Crystal record: Ca2GeAl (Cmcm)

Ca2GeAl was built from Ca2GaAl (Cmcm) by replacing Ga by Ge.

The geometry is from r2SCAN (our DFT code, 500 eV cutoff) under symmetry constraints. Values from the hybrid HSE06 (our DFT code) and PBEsol (our DFT code) follow a separate relaxation.

Computing times, on virtual CPUs of a shared AMD EPYC server
Method | k-points | One run
r2SCAN (our DFT code) | 6×6×7 | 75 s on 1 CPU
PBEsol (our DFT code) | 6×6×7 | 49 s on 1 CPU
MS-B86bl (VASP) | 6×6×7 | not given
r2SCAN+D3(BJ)-ATM (our DFT code) | 6×6×7 | 43 s on 1 CPU
HSE12s (our DFT code) | 5×5×6 | 46 s on 4 CPUs
HSE06 (our DFT code) | 5×5×6 | 46 s on 4 CPUs
One run is the wall time to compute the 8-atom cell from scratch, at fixed geometry with those k-points, plus any analysis of its bands, orbitals and charges, which differs between methods.

The resistivity is only the part that phonons cause in a perfect, ordered crystal, by the Boltzmann equation with harmonic phonons and no thermal expansion. In tests, half of 74 compounds measured 1.1 to 2 times r2SCAN's value, or 1.2 to 2.1 times PBEsol's, in part from their defects. A quarter measured more, carbides often several times as much, and a few about a third less than was computed. The mean over directions is the inverse of the mean conductivity, and is near a polycrystal's value. HSE06 tends to make a metal's bands too wide and its moments too large, so a GGA is often nearer to measurement. The density of states is a broadened average over interpolated bands, and can be 20% or more from the value at the Fermi level itself.

Property | r2SCAN | HSE06 | PBEsol
Formation energy (eV/atom) | −0.496 | −0.425 | −0.473
Volume per atom (Å³) | 23.71 | 24.07 | 23.15
Resistivity from phonons at 300 K (mean over directions), in μΩ cm | 37.9 | n/a | 33.5
Bulk modulus (GPa) | n/a | n/a | 49
Density of states at E_F (states/eV per atom) | 0.47 | 0.41 | 0.51
Shear modulus (GPa) | n/a | n/a | 31

It has no band gap in r2SCAN. It has none in HSE12s or HSE06 either.

At 0 K, r2SCAN finds no imaginary vibration in a supercell of 64 atoms.

The crystal is orthorhombic (Cmcm). Its primitive cell in POSCAR format:
Ca2GeAl
1.0
4.5146 -3.8623 0
4.5146 3.8623 0
0 0 5.4387
Al Ca Ge
2 4 2
Direct
0 0 0
0 0 0.5
0.8317 0.5319 0.25
0.1683 0.4681 0.75
0.5319 0.8317 0.75
0.4681 0.1683 0.25
0.3114 0.6886 0.25
0.6886 0.3114 0.75